Relaxed structures: In4PAs2Sb

Shear strain was applied to In4PAs2Sb between [001] and [100]. The strain is the decrease of the right angle between them, in hundredths of a radian. Indices refer to the conventional cell of the ordered crystal (Amm2). On the tetragonal axes of the simpler crystal in which P and Sb aren't told apart, [001] is of the type <001> and [100] is of the type <100>. Only the atoms relaxed in the strained cells.

In4PAs2Sb (Amm2), +2.25% shear strain between [001] and [100], relaxed in PBEsol (VASP):
{"group": "Cm", "cell": {"a": 12.294, "b": 8.709, "c": 4.344, "beta": 91.29}, "sites": [["As", "4b", 0.3748, 0.248, 0.0016], ["In", "2a", 0.0054, 0.5, 0.9969], ["In", "2a", 0.4899, 0.5, 0.0001], ["In", "4b", 0.2518, 0.264, 0.496], ["P", "2a", 0.1251, 0.5, 0.5008], ["Sb", "2a", 0.1263, 0, 0.5069]]}

In4PAs2Sb (Amm2), +4.5% shear strain between [001] and [100], relaxed in PBEsol (VASP):
{"group": "Cm", "cell": {"a": 12.296, "b": 8.709, "c": 4.345, "beta": 92.58}, "sites": [["As", "4b", 0.3749, 0.248, 0.0031], ["In", "2a", 0.0052, 0.5, 0.9935], ["In", "2a", 0.49, 0.5, 0.0007], ["In", "4b", 0.2517, 0.264, 0.4922], ["P", "2a", 0.1251, 0.5, 0.5014], ["Sb", "2a", 0.1266, 0, 0.5139]]}

In4PAs2Sb (Amm2), +6.75% shear strain between [001] and [100], relaxed in PBEsol (VASP):
{"group": "Cm", "cell": {"a": 12.3, "b": 8.709, "c": 4.346, "beta": 93.87}, "sites": [["As", "4b", 0.3749, 0.2481, 0.0047], ["In", "2a", 0.0049, 0.5, 0.9901], ["In", "2a", 0.4902, 0.5, 0.0011], ["In", "4b", 0.2515, 0.2642, 0.4884], ["P", "2a", 0.125, 0.5, 0.5019], ["Sb", "2a", 0.1271, 0, 0.5208]]}
